Relaxed structures: TiW2NbSi4

In TiW2NbSi4, every Ti atom was replaced by V or Hf. Each began in the structure of TiW2NbSi4, and the atoms and the lattice relaxed within its symmetry.

VW2NbSi4 (Pmm2), relaxed in PBEsol (doubtful: it relaxed to a cell whose proportions differ from the given one's by over 8%):
{"group": "Pmm2", "cell": {"a": 2.994, "b": 7.597, "c": 5.08}, "sites": [["Nb", "1d", 0.5, 0.5, 0.4708], ["Si", "2g", 0, 0.2401, 0.6301], ["Si", "2h", 0.5, 0.2462, 0.134], ["V", "1c", 0.5, 0, 0.4683], ["W", "1a", 0, 0, 0.9703], ["W", "1b", 0, 0.5, 0.9684]]}

HfW2NbSi4 (Pmm2), unstable to distortion according to a learned potential, relaxed in r2SCAN:
{"group": "Pmm2", "cell": {"a": 3.156, "b": 8.012, "c": 4.948}, "sites": [["Hf", "1c", 0.5, 0, 0.4732], ["Nb", "1d", 0.5, 0.5, 0.4688], ["Si", "2g", 0, 0.2569, 0.6528], ["Si", "2h", 0.5, 0.2492, 0.1018], ["W", "1a", 0, 0, 0.9748], ["W", "1b", 0, 0.5, 0.98]]}

HfW2NbSi4 (Pmm2), unstable to distortion according to a learned potential, relaxed in PBEsol:
{"group": "Pmm2", "cell": {"a": 3.108, "b": 7.997, "c": 4.961}, "sites": [["Hf", "1c", 0.5, 0, 0.4723], ["Nb", "1d", 0.5, 0.5, 0.4678], ["Si", "2g", 0, 0.2566, 0.6495], ["Si", "2h", 0.5, 0.2499, 0.1084], ["W", "1a", 0, 0, 0.9734], ["W", "1b", 0, 0.5, 0.9768]]}
